Relaxed structures: In2GaP3

A uniaxial stress strained In2GaP3 along [100]. Positive strain is tensile. Indices refer to the conventional cell of the ordered crystal (Imm2). On the cubic axes of the simpler crystal in which Ga and In aren't told apart, [100] is of the type <110>. The atoms and the rest of the lattice relaxed, so that the only stress is the imposed one.

In2GaP3 (Imm2), -0.75% uniaxial strain along [100], relaxed in LDA (VASP):
{"group": "Imm2", "cell": {"a": 3.981, "b": 12.057, "c": 5.721}, "sites": [["Ga", "2b", 0, 0.5, 0.2486], ["In", "4d", 0, 0.1641, 0.2488], ["P", "2a", 0, 0, 0.9745], ["P", "4d", 0, 0.3413, 0.0146]]}

In2GaP3 (Imm2), +0.75% uniaxial strain along [100], relaxed in LDA (VASP):
{"group": "Imm2", "cell": {"a": 4.041, "b": 12.054, "c": 5.678}, "sites": [["Ga", "2b", 0, 0.5, 0.7507], ["In", "4d", 0, 0.164, 0.7497], ["P", "2a", 0, 0, 0.0267], ["P", "4d", 0, 0.3412, 0.9866]]}

In2GaP3 (Imm2), +1.5% uniaxial strain along [100], relaxed in LDA (VASP):
{"group": "Imm2", "cell": {"a": 4.071, "b": 12.052, "c": 5.656}, "sites": [["Ga", "2b", 0, 0.5, 0.7503], ["In", "4d", 0, 0.1639, 0.749], ["P", "2a", 0, 0, 0.0274], ["P", "4d", 0, 0.3411, 0.9872]]}

In2GaP3 (Imm2), +1.5% uniaxial strain along [100], other dimensions held, relaxed in LDA (VASP):
{"group": "Imm2", "cell": {"a": 4.071, "b": 12.055, "c": 5.7}, "sites": [["Ga", "2b", 0, 0.5, 0.7505], ["In", "4d", 0, 0.1639, 0.7489], ["P", "2a", 0, 0, 0.0271], ["P", "4d", 0, 0.3411, 0.9872]]}
